Relaxed structures: TiSi

The outermost plane of Ti on both faces of a (010) film of TiSi was replaced by Zr, Hf or Ta. The film has 12 atoms in its cell. They relaxed, at the in-plane lattice that an earlier step gave it.

A (010) film of TiSi, about 13 Å thick, relaxed in PBE (GPAW):
12
Lattice="3.6449 0 0 0 3.8025 0 0 0 23.549" pbc="T T F"
Ti 1.822 0 6.444
Si 0 1.901 6.567
Ti 0 0 8.544
Si 1.822 1.901 8.545
Ti 1.822 0 10.681
Si 0 1.901 10.76
Si 1.822 1.901 12.788
Ti 0 0 12.868
Ti 1.822 0 15.005
Si 0 1.901 15.004
Si 1.822 1.901 16.982
Ti 0 0 17.105

A (010) film of TiSi, about 13 Å thick, with Zr for the outermost Ti, relaxed in PBE (GPAW):
12
Lattice="3.6449 0 0 0 3.8025 0 0 0 23.6607" pbc="T T F"
Zr 1.822 0 6.266
Si 0 1.901 6.617
Ti 0 0 8.561
Si 1.822 1.901 8.625
Ti 1.822 0 10.747
Si 0 1.901 10.783
Ti 0 0 12.914
Si 1.822 1.901 12.878
Si 0 1.901 15.036
Ti 1.822 0 15.099
Si 1.822 1.901 17.044
Zr 0 0 17.394

A (010) film of TiSi, about 13 Å thick, with Hf for the outermost Ti, relaxed in PBE (GPAW):
12
Lattice="3.6449 0 0 0 3.8025 0 0 0 23.6607" pbc="T T F"
Hf 1.822 0 6.286
Si 0 1.901 6.565
Ti 0 0 8.542
Si 1.822 1.901 8.656
Ti 1.822 0 10.756
Si 0 1.901 10.763
Ti 0 0 12.905
Si 1.822 1.901 12.897
Si 0 1.901 15.005
Ti 1.822 0 15.119
Si 1.822 1.901 17.095
Hf 0 0 17.375

A (010) film of TiSi, about 13 Å thick, with Ta for the outermost Ti, relaxed in PBE (GPAW):
12
Lattice="3.6449 0 0 0 3.8025 0 0 0 23.6607" pbc="T T F"
Ta 1.822 0 6.458
Si 0 1.901 6.501
Ti 0 0 8.551
Si 1.822 1.901 8.632
Ti 1.822 0 10.744
Si 0 1.901 10.787
Ti 0 0 12.916
Si 1.822 1.901 12.874
Si 0 1.901 15.028
Ti 1.822 0 15.11
Ta 0 0 17.202
Si 1.822 1.901 17.16
